Relaxed structures: GaB3N2P2

In GaB3N2P2, one P atom in 8 (3-fold site) was replaced by Si or S. All runs used one cell of 32 atoms, in which the atoms and the lattice relaxed.

GaB3N2P2 (Cm), relaxed in PBE+D3(BJ) (VASP):
{"group": "Cm", "cell": {"a": 11.357, "b": 3.041, "c": 5.31, "beta": 117.69}, "sites": [["B", "2a", 0.0818, 0, 0.2127], ["B", "2a", 0.1001, 0.5, 0.801], ["B", "2a", 0.3511, 0.5, 0.7169], ["Ga", "2a", 0.3397, 0, 0.1425], ["N", "2a", 0.1431, 0, 0.9852], ["N", "2a", 0.4182, 0.5, 0.0479], ["P", "2a", 0.1536, 0.5, 0.4878], ["P", "2a", 0.4124, 0, 0.6061]]}

GaB3N2P2 (Cm), relaxed in r2SCAN+rVV10 (VASP):
{"group": "Cm", "cell": {"a": 11.375, "b": 3.051, "c": 5.317, "beta": 117.66}, "sites": [["B", "2a", 0.0819, 0, 0.2134], ["B", "2a", 0.0999, 0.5, 0.7999], ["B", "2a", 0.3513, 0.5, 0.7166], ["Ga", "2a", 0.3399, 0, 0.1427], ["N", "2a", 0.1439, 0, 0.986], ["N", "2a", 0.4173, 0.5, 0.048], ["P", "2a", 0.1536, 0.5, 0.4873], ["P", "2a", 0.4124, 0, 0.6061]]}

Si substituting for P (3-fold site) in GaB3N2P2 (Cm), 1 in 8, relaxed in PBE+D3(BJ) (VASP):
32
Lattice="0 -6.0314 0 1.6332 -3.0157 -5.0997 9.6235 3.0157 3.0166" pbc="T T T"
N 2.195 -6.033 -4.218
N 2.195 -3.014 -4.218
Ga 2.676 -4.524 -3.071
Ga 2.677 -7.539 -3.049
B 5.167 -6.041 -2.871
B 5.167 -3.006 -2.871
P 6.98 -6.03 -2.349
N 4.512 -4.524 -2.28
P 6.98 -3.017 -2.349
N 4.542 -1.508 -2.297
B 10.273 -3.024 -1.673
B 10.273 0.008 -1.673
P 1.343 -4.524 -1.307
B 7.292 -4.524 -1.278
Si 1.34 -1.508 -1.308
B 7.286 -1.508 -1.273
P 9.219 -4.524 -0.806
P 9.227 -1.508 -0.83
B 4.645 -1.508 -0.657
B 4.651 -4.524 -0.641
N 6.205 -4.524 -0.158
B 1.672 -3.052 -0.186
N 6.193 -1.508 -0.159
B 1.672 0.036 -0.186
P 3.59 -3.021 0.204
P 3.59 0.005 0.204
Ga 6.672 -3.011 0.987
Ga 6.672 -0.005 0.987
B 9.135 -1.508 1.21
B 9.11 1.508 1.202
N 8.479 -2.983 1.792
N 8.479 -0.033 1.792

S substituting for P (3-fold site) in GaB3N2P2 (Cm), 1 in 8, relaxed in PBE+D3(BJ) (VASP):
32
Lattice="0 -6.1112 0 1.5804 -3.0556 -5.048 9.5751 3.0556 3.0699" pbc="T T T"
N 2.151 -6.092 -4.157
N 2.151 -3.074 -4.157
Ga 2.719 -7.639 -3.101
Ga 2.667 -4.583 -3.031
B 5.083 -6.087 -2.784
B 5.083 -3.079 -2.784
P 6.899 -6.109 -2.264
P 6.899 -3.057 -2.264
N 4.461 -4.583 -2.198
N 4.449 -1.528 -2.176
B 10.151 -3.037 -1.582
B 10.151 -0.019 -1.582
P 1.308 -4.583 -1.303
S 1.323 -1.528 -1.296
B 7.208 -4.583 -1.206
B 7.204 -1.528 -1.212
P 9.166 -4.583 -0.786
P 9.144 -1.528 -0.762
B 4.579 -4.583 -0.563
B 4.584 -1.528 -0.553
B 1.636 -3.07 -0.222
B 1.636 0.015 -0.222
N 6.14 -4.583 -0.075
N 6.149 -1.528 -0.073
P 3.567 -3.052 0.255
P 3.567 -0.003 0.255
Ga 6.646 -3.058 1.026
Ga 6.646 0.003 1.026
B 9.084 -1.528 1.232
B 9.078 1.528 1.248
N 8.479 -3.108 1.83
N 8.479 0.052 1.83

S substituting for P (3-fold site) in GaB3N2P2 (Cm), 1 in 8, relaxed in r2SCAN+rVV10 (VASP):
32
Lattice="0 -6.1416 0 1.5893 -3.0708 -5.0475 9.5896 3.0708 3.0575" pbc="T T T"
N 2.173 -6.125 -4.143
N 2.173 -3.087 -4.143
Ga 2.718 -7.677 -3.091
Ga 2.675 -4.606 -3.028
B 5.1 -6.114 -2.798
B 5.1 -3.098 -2.798
P 6.913 -6.14 -2.271
P 6.913 -3.073 -2.271
N 4.465 -4.606 -2.211
N 4.449 -1.535 -2.191
B 10.171 -3.051 -1.588
B 10.171 -0.02 -1.588
P 1.31 -4.606 -1.303
S 1.324 -1.535 -1.291
B 7.223 -4.606 -1.217
B 7.218 -1.535 -1.224
P 9.187 -4.606 -0.8
P 9.165 -1.535 -0.774
B 4.589 -4.606 -0.567
B 4.591 -1.535 -0.562
B 1.639 -3.092 -0.222
B 1.639 0.021 -0.222
N 6.162 -4.606 -0.072
N 6.17 -1.535 -0.071
P 3.577 -3.067 0.241
P 3.577 -0.004 0.241
Ga 6.654 -3.073 1.02
Ga 6.654 0.002 1.02
B 9.102 -1.535 1.216
B 9.089 1.535 1.237
N 8.484 -3.13 1.816
N 8.484 0.059 1.816
